Relaxed structures: Cd4SeTe3

Biaxial strain was applied to Cd4SeTe3 in the (10-10) plane. Positive strain is tensile. Indices refer to the conventional cell of the ordered crystal (R3m). On the cubic axes of the simpler crystal in which Se and Te aren't told apart, (10-10) is of the type {211}. The atoms and the rest of the lattice relaxed, so that the only stress is the imposed one.

Cd4SeTe3 (R3m), relaxed in optB88-vdW (CP2K):
{"group": "R3m", "cell": {"a": 4.631, "c": 45.3}, "sites": [["Cd", "3a", 0, 0, 0.2463], ["Cd", "3a", 0, 0, 0.5038], ["Cd", "3a", 0, 0, 0.7512], ["Cd", "3a", 0, 0, 0.9987], ["Se", "3a", 0, 0, 0.1868], ["Te", "3a", 0, 0, 0.4402], ["Te", "3a", 0, 0, 0.6878], ["Te", "3a", 0, 0, 0.9353]]}

Cd4SeTe3 (R3m), +1% biaxial strain in the (10-10) plane, relaxed in PBEsol (VASP):
{"group": "Cm", "cell": {"a": 7.755, "b": 4.569, "c": 15.143, "beta": 100.36}, "sites": [["Cd", "2a", 0.0003, 0, 0.0043], ["Cd", "2a", 0.2478, 0, 0.7473], ["Cd", "2a", 0.2526, 0.5, 0.261], ["Cd", "2a", 0.4965, 0, 0.4895], ["Se", "2a", 0.3143, 0.5, 0.4389], ["Te", "2a", 0.0604, 0.5, 0.6794], ["Te", "2a", 0.0652, 0, 0.1932], ["Te", "2a", 0.3129, 0, 0.9363]]}

Cd4SeTe3 (R3m), +1% biaxial strain in the (10-10) plane, relaxed in optB88-vdW (CP2K):
{"group": "Cm", "cell": {"a": 7.938, "b": 4.677, "c": 15.502, "beta": 100.36}, "sites": [["Cd", "2a", 0.0004, 0, 0.9957], ["Cd", "2a", 0.0029, 0.5, 0.5108], ["Cd", "2a", 0.2468, 0, 0.7384], ["Cd", "2a", 0.2526, 0.5, 0.2531], ["Se", "2a", 0.1851, 0, 0.561], ["Te", "2a", 0.1879, 0.5, 0.0638], ["Te", "2a", 0.4343, 0.5, 0.8064], ["Te", "2a", 0.44, 0, 0.3208]]}

Cd4SeTe3 (R3m), +2% biaxial strain in the (10-10) plane, relaxed in PBEsol (VASP):
{"group": "Cm", "cell": {"a": 7.676, "b": 4.614, "c": 15.307, "beta": 100.68}, "sites": [["Cd", "2a", 0.2465, 0, 0.7478], ["Cd", "2a", 0.252, 0.5, 0.2613], ["Cd", "2a", 0.4962, 0, 0.4901], ["Cd", "2a", 0.4996, 0.5, 0.0047], ["Se", "2a", 0.315, 0.5, 0.4382], ["Te", "2a", 0.0607, 0.5, 0.6791], ["Te", "2a", 0.0662, 0, 0.1928], ["Te", "2a", 0.3137, 0, 0.9359]]}

Cd4SeTe3 (R3m), +2% biaxial strain in the (10-10) plane, relaxed in optB88-vdW (CP2K):
{"group": "Cm", "cell": {"a": 7.857, "b": 4.724, "c": 15.669, "beta": 100.64}, "sites": [["Cd", "2a", 0.2455, 0, 0.7475], ["Cd", "2a", 0.2526, 0.5, 0.2619], ["Cd", "2a", 0.4966, 0, 0.4897], ["Cd", "2a", 0.4998, 0.5, 0.0048], ["Se", "2a", 0.3154, 0.5, 0.4384], ["Te", "2a", 0.0598, 0.5, 0.6788], ["Te", "2a", 0.0667, 0, 0.1931], ["Te", "2a", 0.3138, 0, 0.9359]]}

Cd4SeTe3 (R3m), +3% biaxial strain in the (10-10) plane, relaxed in PBEsol (VASP):
{"group": "Cm", "cell": {"a": 7.599, "b": 4.659, "c": 15.472, "beta": 101.0}, "sites": [["Cd", "2a", 0.2455, 0, 0.7482], ["Cd", "2a", 0.2515, 0.5, 0.2617], ["Cd", "2a", 0.4958, 0, 0.4907], ["Cd", "2a", 0.4988, 0.5, 0.0051], ["Se", "2a", 0.3156, 0.5, 0.4376], ["Te", "2a", 0.0612, 0.5, 0.6789], ["Te", "2a", 0.0672, 0, 0.1923], ["Te", "2a", 0.3145, 0, 0.9356]]}

Cd4SeTe3 (R3m), +3% biaxial strain in the (10-10) plane, relaxed in optB88-vdW (CP2K):
{"group": "Cm", "cell": {"a": 7.779, "b": 4.77, "c": 15.835, "beta": 100.93}, "sites": [["Cd", "2a", 0.0008, 0, 0.9948], ["Cd", "2a", 0.0036, 0.5, 0.5099], ["Cd", "2a", 0.2486, 0, 0.7378], ["Cd", "2a", 0.2554, 0.5, 0.2521], ["Se", "2a", 0.1838, 0, 0.5622], ["Te", "2a", 0.1853, 0.5, 0.0644], ["Te", "2a", 0.4328, 0.5, 0.8072], ["Te", "2a", 0.4396, 0, 0.3215]]}

Cd4SeTe3 (R3m), +3% biaxial strain in the (10-10) plane, other dimensions held, relaxed in PBEsol (VASP):
{"group": "Cm", "cell": {"a": 7.835, "b": 4.659, "c": 15.415, "beta": 99.75}, "sites": [["Cd", "2a", 0.0005, 0, 0.9957], ["Cd", "2a", 0.0042, 0.5, 0.5098], ["Cd", "2a", 0.248, 0, 0.7392], ["Cd", "2a", 0.253, 0.5, 0.2525], ["Se", "2a", 0.1861, 0, 0.5621], ["Te", "2a", 0.1861, 0.5, 0.0636], ["Te", "2a", 0.4336, 0.5, 0.807], ["Te", "2a", 0.4386, 0, 0.3202]]}

Cd4SeTe3 (R3m), +3% biaxial strain in the (10-10) plane, other dimensions held, relaxed in optB88-vdW (CP2K):
{"group": "Cm", "cell": {"a": 8.021, "b": 4.77, "c": 15.78, "beta": 99.76}, "sites": [["Cd", "2a", 0.0001, 0, 0.9956], ["Cd", "2a", 0.0037, 0.5, 0.5103], ["Cd", "2a", 0.2481, 0, 0.7386], ["Cd", "2a", 0.2536, 0.5, 0.2528], ["Se", "2a", 0.1857, 0, 0.5619], ["Te", "2a", 0.186, 0.5, 0.0636], ["Te", "2a", 0.4337, 0.5, 0.8066], ["Te", "2a", 0.4391, 0, 0.3205]]}
